Tetragonal CuInPdSn from first principles

CuInPdSn was modelled from AgInPdSn (I-4m2; itself made from AgIn3 by substitution) by replacing Ag by Cu.

Structure relaxed by PBE in the program VASP. Relaxed separately: the machine-learned potential PET-OMAD-S.

Computing times, on virtual CPUs of a shared server
Method | k-points | One run
PBE (VASP) | 12×12×12 | 1.8 min on 1 CPU
PET-OMAD-S | n/a | under 1 s on 1 CPU
One run is the wall time to compute the 4-atom cell from scratch, at fixed geometry with those k-points, plus any analysis of its bands, orbitals and charges, which differs between methods.

A machine-learned potential finds that this structure, once disturbed, distorts and gains at least 107 meV per atom. The plasma energy is the unscreened one, from the bands' slopes on the Fermi surface, which was sampled on a fine grid of its own, and not on the k-mesh. It is not the plasmon's energy, which is shifted by transitions between bands. Among metals that have been measured, Drude fits to optical data mostly come within 10% of such values for simple and noble metals. They are up to about 40% lower for transition metals and their compounds, and lower still for strongly correlated ones. The mean over directions is a root mean square. The product ρλ of resistivity and mean free path follows from the Fermi surface alone, which was sampled on a fine grid of its own, and not on the k-mesh. It assumes one mean free path λ for all electrons, and gives neither ρ nor λ by itself. The smaller it is, the less resistivity a thin film's or wire's surfaces add. As a guide to real films it is rough: among metals that have been measured, fits to resistivity against thickness match it for some, and are larger for most, at times tenfold. The mean over directions is a harmonic one.

Property | Method and value
Formation energy (eV/atom) | PBE gives −0.108, PET-OMAD-S gives −0.149
Volume per atom (Å³) | PBE gives 18.56, PET-OMAD-S gives 17.40
Drude plasma energy (mean over directions), in eV | PBE gives 6.71
Resistivity times mean free path, ρλ (mean over directions), in 10⁻¹⁶ Ω m² | PBE gives 9.9

It has no band gap in PBE.

At 0 K, PET-OMAD-S finds it unstable, with imaginary vibration in a supercell of 32 atoms (down to 38i cm⁻¹).

The crystal is tetragonal (I-4m2). Its primitive cell in extended XYZ format, in Å:
4
Lattice="-2.2263 2.2263 3.7442 2.2263 -2.2263 3.7442 2.2263 2.2263 -3.7442" pbc="T T T"
Pd 0 0 3.744
Cu 0 0 0
In 2.226 0 1.872
Sn 0 2.226 1.872